Relaxed structures: ThIrCd

In ThIrCd, a fraction x of the Th atoms was replaced by La. Every composition used one cell of 9 atoms with 3 of these sites, and the atoms and the lattice relaxed.

LaTh2Ir3Cd3 (Amm2), relaxed in PBEsol (doubtful: the result may have an error that comes from the set-up or the analysis):
{"group": "Amm2", "cell": {"a": 4.033, "b": 13.143, "c": 7.442}, "sites": [["Cd", "2a", 0, 0, 0.2565], ["Cd", "4d", 0, 0.1198, 0.873], ["Ir", "2b", 0.5, 0, 0.0117], ["Ir", "4d", 0, 0.1763, 0.4926], ["La", "2b", 0.5, 0, 0.5924], ["Th", "4e", 0.5, 0.2034, 0.2041]]}

La2ThIr3Cd3 (Amm2), relaxed in PBEsol (doubtful: the result may have an error that comes from the set-up or the analysis):
{"group": "Amm2", "cell": {"a": 4.036, "b": 12.937, "c": 7.617}, "sites": [["Cd", "2a", 0, 0, 0.2398], ["Cd", "4d", 0, 0.1274, 0.8789], ["Ir", "2b", 0.5, 0, 0.9895], ["Ir", "4d", 0, 0.1566, 0.5077], ["La", "4e", 0.5, 0.2043, 0.2025], ["Th", "2b", 0.5, 0, 0.5924]]}

LaIrCd (P-62m), relaxed in PBEsol:
{"group": "P-62m", "cell": {"a": 7.497, "c": 4.104}, "sites": [["Cd", "3f", 0, 0.7545, 0], ["Ir", "1b", 0, 0, 0.5], ["Ir", "2c", "1/3", "2/3", 0], ["La", "3g", 0, 0.4102, 0.5]]}
